Relaxed structures: BeO

In BeO, one Be atom in 16 was replaced by Si, Fe or Ge. All runs used one cell of 32 atoms, in which the atoms and the lattice relaxed.

BeO (P42/mnm), relaxed in SOGGA11 (VASP):
{"group": "P4_2/mnm", "cell": {"a": 4.629, "c": 2.697}, "sites": [["Be", "4g", 0.1721, 0.8279, 0], ["O", "4f", 0.1892, 0.1892, 0]]}

Si substituting for Be in BeO (P42/mnm), 1 in 16, relaxed in r2SCAN (VASP):
32
Lattice="-4.5951 4.7192 0 -4.7122 -4.8391 0 4.6536 0.06 5.3816" pbc="T T T"
O -6.127 -1.596 1.334
Be -3.204 -1.469 1.34
Be -3.097 3.159 1.305
O -3.26 -3.182 1.395
O -1.546 -1.451 1.374
O -3.058 1.33 1.393
Be -1.454 1.529 1.366
Be -6.126 1.577 1.369
O 0.831 -0.866 2.62
Be -3.817 0.757 2.642
O -5.482 0.856 2.643
Be -5.498 -0.881 2.667
O -3.823 -0.926 2.747
Be -0.844 -0.821 2.7
Be 0.837 0.817 2.725
O -0.828 0.916 2.724
Be -1.513 -3.25 4.001
O -1.473 -1.536 4.033
Be 1.45 -1.409 4.027
O 1.596 1.39 3.974
O -3.202 1.598 3.972
Be -1.472 1.637 3.998
O -1.487 3.328 3.993
Be -3.155 -1.62 4.062
O -0.76 -3.948 5.374
O 0.784 -0.958 5.374
Be -0.814 -0.803 5.374
Si -3.563 0.674 5.374
O -0.894 0.965 5.374
Be 0.744 1.373 5.374
O 0.611 3.021 5.374
Be -0.794 3.781 5.374

Si substituting for Be in BeO (P42/mnm), 1 in 16, relaxed in PBEsol (VASP):
32
Lattice="-4.6006 4.6892 0 -4.7227 -4.8131 0 4.6616 0.062 5.393" pbc="T T T"
O -6.133 -1.592 1.334
Be -3.212 -1.452 1.343
Be -3.103 3.105 1.312
O -3.269 -3.158 1.398
O -1.555 -1.434 1.378
O -3.057 1.325 1.4
Be -1.442 1.52 1.363
Be -6.142 1.577 1.372
O 0.83 -0.863 2.621
O -5.487 0.85 2.646
Be -5.507 -0.871 2.671
Be -0.846 -0.809 2.707
Be -3.822 0.752 2.659
Be 0.839 0.814 2.72
O -0.826 0.912 2.732
O -3.831 -0.925 2.758
Be -1.503 -3.231 4.015
O -1.471 -1.53 4.044
Be 1.45 -1.39 4.035
O 1.605 1.387 3.978
O -3.208 1.593 3.98
Be -1.481 1.639 4.006
O -1.494 3.317 4
Be -3.164 -1.647 4.066
O -0.762 -3.94 5.386
O 0.787 -0.902 5.386
Be -0.832 -0.786 5.386
Si -3.542 0.633 5.386
O -0.916 0.956 5.386
Be 0.746 1.313 5.386
O 0.605 2.999 5.386
Be -0.797 3.778 5.386

Si substituting for Be in BeO (P42/mnm), 1 in 16, relaxed in SOGGA11 (VASP):
32
Lattice="-4.614 4.7286 0 -4.7241 -4.8415 0 4.6691 0.0565 5.4003" pbc="T T T"
O -6.135 -1.598 1.338
Be -3.213 -1.47 1.337
Be -3.101 3.131 1.311
O -3.281 -3.179 1.39
O -1.553 -1.447 1.378
O -3.068 1.342 1.404
Be -1.453 1.544 1.373
Be -6.163 1.596 1.364
O 0.837 -0.872 2.628
O -5.504 0.858 2.645
Be -5.507 -0.867 2.676
Be -0.838 -0.81 2.71
Be -3.839 0.747 2.661
Be 0.83 0.804 2.725
O -0.835 0.914 2.74
O -3.832 -0.929 2.757
Be -1.508 -3.241 4.013
O -1.466 -1.542 4.047
Be 1.456 -1.414 4.049
O 1.602 1.398 3.981
O -3.226 1.606 3.996
Be -1.494 1.653 4.022
O -1.498 3.338 4.008
Be -3.156 -1.654 4.074
O -0.752 -3.963 5.393
O 0.791 -0.925 5.393
Be -0.822 -0.786 5.393
Si -3.565 0.655 5.393
O -0.906 0.965 5.393
Be 0.738 1.369 5.393
O 0.608 3.02 5.393
Be -0.791 3.803 5.393

Fe substituting for Be in BeO (P42/mnm), 1 in 16, spin-polarized, relaxed in r2SCAN (VASP):
{"group": "Imm2", "cell": {"a": 6.554, "b": 10.944, "c": 6.657}, "sites": [["Be", "2a", 0, 0, 0.822], ["Be", "2b", 0, 0.5, 0.1704], ["Be", "2b", 0, 0.5, 0.821], ["Be", "4d", 0, 0.2507, 0.8271], ["Be", "4d", 0, 0.2553, 0.1735], ["Be", "8e", 0.1718, 0.3756, 0.4917], ["Be", "8e", 0.1752, 0.1303, 0.51], ["Fe", "2a", 0, 0, 0.1991], ["O", "4c", 0.1927, 0.5, 0.9957], ["O", "4c", 0.2015, 0, 0.972], ["O", "4d", 0, 0.1265, 0.6931], ["O", "4d", 0, 0.1483, 0.3341], ["O", "4d", 0, 0.3751, 0.6848], ["O", "4d", 0, 0.3775, 0.3045], ["O", "8e", 0.1863, 0.2481, 0.0028]]}

Fe substituting for Be in BeO (P42/mnm), 1 in 16, spin-polarized, relaxed in PBEsol (VASP):
{"group": "Imm2", "cell": {"a": 6.554, "b": 10.951, "c": 6.652}, "sites": [["Be", "2a", 0, 0, 0.8226], ["Be", "2b", 0, 0.5, 0.1706], ["Be", "2b", 0, 0.5, 0.8216], ["Be", "4d", 0, 0.2507, 0.8271], ["Be", "4d", 0, 0.2552, 0.1726], ["Be", "8e", 0.1715, 0.3753, 0.4925], ["Be", "8e", 0.1752, 0.1296, 0.5097], ["Fe", "2a", 0, 0, 0.1978], ["O", "4c", 0.1919, 0.5, 0.9963], ["O", "4c", 0.2013, 0, 0.9725], ["O", "4d", 0, 0.1263, 0.6927], ["O", "4d", 0, 0.1477, 0.3332], ["O", "4d", 0, 0.375, 0.6849], ["O", "4d", 0, 0.3773, 0.3051], ["O", "8e", 0.1863, 0.2483, 0.0023]]}

Fe substituting for Be in BeO (P42/mnm), 1 in 16, spin-polarized, relaxed in SOGGA11 (VASP):
{"group": "Imm2", "cell": {"a": 6.578, "b": 10.994, "c": 6.674}, "sites": [["Be", "2a", 0, 0, 0.8242], ["Be", "2b", 0, 0.5, 0.1688], ["Be", "2b", 0, 0.5, 0.8222], ["Be", "4d", 0, 0.2505, 0.8285], ["Be", "4d", 0, 0.2558, 0.1708], ["Be", "8e", 0.1702, 0.3754, 0.4927], ["Be", "8e", 0.1738, 0.1298, 0.5099], ["Fe", "2a", 0, 0, 0.1999], ["O", "4c", 0.1925, 0.5, 0.9956], ["O", "4c", 0.2026, 0, 0.9716], ["O", "4d", 0, 0.1262, 0.6932], ["O", "4d", 0, 0.1493, 0.3334], ["O", "4d", 0, 0.3748, 0.6851], ["O", "4d", 0, 0.3775, 0.3042], ["O", "8e", 0.1866, 0.2483, 0.0024]]}

Ge substituting for Be in BeO (P42/mnm), 1 in 16, relaxed in r2SCAN (VASP):
32
Lattice="-4.5859 4.7091 0 -4.7256 -4.8515 0 4.6557 0.0712 5.4196" pbc="T T T"
O -6.153 -1.614 1.344
Be -3.157 3.013 1.339
Be -3.201 -1.477 1.397
O -1.546 -1.419 1.392
O -3.099 1.318 1.369
Be -1.45 1.511 1.356
Be -6.111 1.609 1.399
O -3.248 -3.113 1.524
O 0.822 -0.846 2.627
Be -5.514 -0.874 2.689
Be -0.858 -0.803 2.726
Be -3.827 0.777 2.677
Be 0.829 0.848 2.738
O -5.491 0.858 2.673
O -0.835 0.929 2.741
O -3.834 -0.917 2.787
O -3.179 1.667 3.891
Be 1.455 -1.406 4.017
O 1.557 1.389 4.046
Be -1.455 1.68 4.015
O -1.476 3.362 4.023
Be -1.52 -3.269 4.059
Be -3.227 -1.767 4.076
O -1.497 -1.543 4.071
O -0.868 -3.959 5.417
Be -0.882 -0.826 5.417
O 0.8 -0.835 5.417
Ge -3.443 0.556 5.417
Be 0.811 0.892 5.417
O -0.888 0.989 5.417
O 0.645 3.219 5.417
Be -0.805 3.842 5.417

Ge substituting for Be in BeO (P42/mnm), 1 in 16, relaxed in PBEsol (VASP):
32
Lattice="-4.5907 4.6988 0 -4.7283 -4.8387 0 4.6595 0.0699 5.4311" pbc="T T T"
O -6.161 -1.606 1.347
Be -3.156 3.002 1.349
Be -3.204 -1.473 1.399
O -1.547 -1.412 1.394
O -3.101 1.315 1.371
Be -1.449 1.51 1.355
Be -6.121 1.609 1.404
O -3.242 -3.11 1.536
O 0.821 -0.846 2.633
Be -5.519 -0.864 2.694
Be -0.86 -0.794 2.732
Be -3.83 0.771 2.685
Be 0.83 0.841 2.742
O -5.494 0.856 2.68
O -0.834 0.926 2.746
O -3.838 -0.916 2.794
O -3.173 1.659 3.891
Be 1.456 -1.404 4.028
Be -1.462 1.679 4.022
O -1.479 3.357 4.033
Be -1.518 -3.259 4.071
Be -3.225 -1.767 4.077
O -1.502 -1.536 4.079
O 1.558 1.385 4.056
Be -0.885 -0.813 5.429
O 0.799 -0.833 5.429
Ge -3.427 0.53 5.429
Be 0.809 0.893 5.429
O 3.853 0.885 5.429
O -0.895 0.981 5.429
O 0.646 3.215 5.429
Be -0.813 3.851 5.429

Ge substituting for Be in BeO (P42/mnm), 1 in 16, relaxed in SOGGA11 (VASP):
32
Lattice="-4.6047 4.7152 0 -4.7398 -4.8529 0 4.6722 0.0688 5.4365" pbc="T T T"
Be -3.146 3.018 1.341
O -6.165 -1.618 1.351
Be -3.21 -1.472 1.393
O -1.555 -1.419 1.395
O -3.104 1.321 1.378
Be -1.453 1.52 1.362
Be -6.157 1.616 1.397
O -3.272 -3.119 1.515
O 0.829 -0.85 2.634
Be -5.524 -0.864 2.697
Be -0.852 -0.795 2.735
Be -3.85 0.767 2.689
Be 0.823 0.836 2.743
O -5.516 0.856 2.675
O -3.844 -0.918 2.797
O -0.843 0.924 2.757
O -3.204 1.665 3.917
Be 1.462 -1.403 4.039
Be -1.485 1.685 4.035
O -1.487 3.365 4.037
Be -1.521 -3.264 4.07
Be -3.214 -1.766 4.091
O -1.493 -1.549 4.081
O 1.568 1.39 4.053
O -0.853 -3.972 5.434
Be -0.901 -0.787 5.434
O 0.8 -0.822 5.434
Ge -3.441 0.522 5.434
Be 0.808 0.904 5.434
O -0.894 0.993 5.434
O 0.642 3.207 5.434
Be -0.807 3.855 5.434
